Ca2Ni12As4P3 (P-6)

The starting structure is that of Ca2Ni12As7 (P-6), with the As on one of its sites replaced by P.

Method
VASP relaxed the atoms and the lattice in PBE, with PBE PAW potentials (P, Ca_pv, Ni_pv, As), a 520 eV cutoff, Gaussian smearing of 0.1 eV and 3×3×7 k-points along the computed cell's own vectors. The spins are collinear and spin–orbit coupling is left out, so no moment has an orbital part. An atom's moment is the part within a sphere round it, so the atoms' moments needn't add up to the cell's.

Computing times, on virtual CPUs of a shared Intel Xeon server
Method | k-points | Work | Runs | Total CPU time
PBE (VASP) | 3×3×7 | 1 cell of 21 atoms, relaxed | 5 | 3.5 h
A total includes any relaxation, mostly from another method's geometry, and further runs for band edges, spin states, other properties or references, whose cells and meshes can differ.

The PBE formation energy is against the pure elements, each relaxed by the same method, and has no fitted corrections. In a test on known compounds, such values lay typically 0.05 eV per atom from measured enthalpies, and over 0.18 in one case of ten. It doesn't show whether the crystal is stable against other compounds.

Structure
The crystal is hexagonal (P-6). Its 21-atom cell in JSON:
{"lattice_angstrom": [[9.2676, 0.0, 0.0], [-4.6338, 8.026, 0.0], [0.0, 0.0, 3.7565]], "species": ["P", "P", "P", "Ca", "Ca", "Ni", "Ni", "Ni", "Ni", "Ni", "Ni", "Ni", "Ni", "Ni", "Ni", "Ni", "Ni", "As", "As", "As", "As"], "fractional": [[0.6323, 0.5536, 0.0], [0.9213, 0.3677, 0.0], [0.4464, 0.0787, 0.0], [0.0, 0.0, 0.0], [0.6667, 0.3333, 0.5], [0.4026, 0.3003, 0.0], [0.8977, 0.5974, 0.0], [0.6997, 0.1023, 0.0], [0.6144, 0.7845, 0.0], [0.17, 0.3856, 0.0], [0.2155, 0.83, 0.0], [0.7557, 0.7027, 0.5], [0.947, 0.2443, 0.5], [0.2973, 0.053, 0.5], [0.4382, 0.5481, 0.5], [0.1099, 0.5618, 0.5], [0.4519, 0.8901, 0.5], [0.7374, 0.9612, 0.5], [0.2238, 0.2626, 0.5], [0.0388, 0.7762, 0.5], [0.3333, 0.6667, 0.0]]}

Spin moments in μB, in the same order of atoms:
PBE: 0.00 0.00 0.00 0.00 0.00 0.00 0.00 0.00 0.00 0.00 0.00 0.00 0.00 0.00 0.00 0.00 0.00 0.00 0.00 0.00 0.00

Results
Property | Method and value
Net spin moment of the 21-atom cell | PBE gives 0.00 μB
Formation energy | PBE gives −0.558 eV/atom
Volume | PBE gives 13.31 Å³ per atom

In PBE the state given has no atom with a moment of 0.1 μB or more, and no gap or one of under 0.1 eV. Its spins started with sizes of 1.5 μB on Ni. The crystal was first relaxed from a start with parallel spins, and two other patterns of signs were then tried at that geometry. Both ended with much the same moments as the first. An order that wasn't tried may lie lower. The relaxation kept the symmetry of the atoms and their starting spins. Any distortions of under 0.02 Å were then averaged out.